Relaxed structures: Ba5Al5Pb

One point defect at a time was put into Ba5Al5Pb: Al vacancy (4-fold site); Ba vacancy (14-fold site); Pb interstitial. The perfect cell has 33 atoms. Its lattice was held, and the atoms relaxed.

Ba5Al5Pb (P-6m2), relaxed in PBE (VASP):
{"group": "P-6m2", "cell": {"a": 6.095, "c": 11.224}, "sites": [["Al", "2h", "1/3", "2/3", 0.3246], ["Al", "3k", 0.5127, 0.0254, 0.5], ["Ba", "1c", "1/3", "2/3", 0], ["Ba", "2g", 0, 0, 0.3304], ["Ba", "2i", "2/3", "1/3", 0.2037], ["Pb", "1a", 0, 0, 0]]}

A neutral Al vacancy (4-fold site) in Ba5Al5Pb (P-6m2), 33-atom cell, relaxed in PBE (VASP):
{"group": "Amm2", "cell": {"a": 11.224, "b": 18.286, "c": 10.557}, "sites": [["Al", "4c", 0.3627, 0, 0.0051], ["Al", "4e", 0.5, 0.078, 0.4332], ["Al", "4e", 0.5, 0.1011, 0.896], ["Al", "4e", 0.5, 0.1689, 0.6674], ["Al", "4e", 0.5, 0.2481, 0.9101], ["Al", "8f", 0.317, 0.1669, 0.4961], ["Ba", "2a", 0, 0, 0.0032], ["Ba", "4c", 0.2015, 0, 0.3449], ["Ba", "4c", 0.3273, 0, 0.6723], ["Ba", "4d", 0, 0.1678, 0.5011], ["Ba", "8f", 0.204, 0.1707, 0.8293], ["Ba", "8f", 0.3325, 0.1628, 0.1623], ["Pb", "2a", 0, 0, 0.6694], ["Pb", "4d", 0, 0.1665, 0.1687]]}

A neutral Ba vacancy (14-fold site) in Ba5Al5Pb (P-6m2), 33-atom cell, relaxed in PBE (VASP):
{"group": "P31m", "cell": {"a": 10.557, "c": 11.224}, "sites": [["Al", "3c", 0, 0.4832, 0.5005], ["Al", "3c", 0, 0.6644, 0.3266], ["Al", "3c", 0, 0.6647, 0.6683], ["Al", "6d", 0.1547, 0.3355, 0.4981], ["Ba", "1a", 0, 0, 0.3613], ["Ba", "2b", "1/3", "2/3", 0.3298], ["Ba", "2b", "1/3", "2/3", 0.6767], ["Ba", "3c", 0, 0.2751, 0.7855], ["Ba", "3c", 0, 0.3247, 0.2002], ["Ba", "3c", 0, 0.6565, 0.9975], ["Pb", "1a", 0, 0, 0.0208], ["Pb", "2b", "1/3", "2/3", 0.0052]]}

A neutral Pb interstitial in Ba5Al5Pb (P-6m2), 33-atom cell, relaxed in PBE (VASP):
34
Lattice="9.143 5.2787 0 0 -10.5575 0 0 0 -11.224" pbc="T T T"
Ba 6.004 -7.089 -11.212
Ba 3.139 -1.81 -11.212
Ba 0 -3.653 -9.903
Ba 6.009 -3.651 -8.933
Ba 3.134 1.628 -8.933
Pb 0 -7.459 -7.921
Al 5.825 -6.983 -7.692
Al 3.318 -1.704 -7.692
Ba 2.804 -5.218 -7.557
Ba 0 -0.424 -7.607
Ba 6.339 0.061 -7.557
Al 0 -3.602 -6.482
Al 4.389 -7.995 -5.596
Al 5.989 -5.229 -5.598
Al 4.754 -2.717 -5.596
Al 3.154 0.05 -5.598
Al 1.618 -8.183 -5.546
Al 0 -5.923 -5.495
Al 7.525 -2.904 -5.546
Al 2.017 -2.444 -5.492
Al 7.126 2.835 -5.492
Ba 2.966 -5.346 -3.692
Ba 0 -0.177 -3.72
Ba 6.177 -0.067 -3.692
Al 0 -7.413 -3.429
Al 5.843 -7 -3.413
Al 3.3 -1.721 -3.413
Ba 0 -3.589 -2.746
Ba 6.068 -3.641 -2.237
Ba 3.076 1.638 -2.237
Ba 0 -7.271 -0.084
Pb 2.984 -5.333 -0.061
Pb 0 -0.222 -0.12
Pb 6.159 -0.054 -0.061
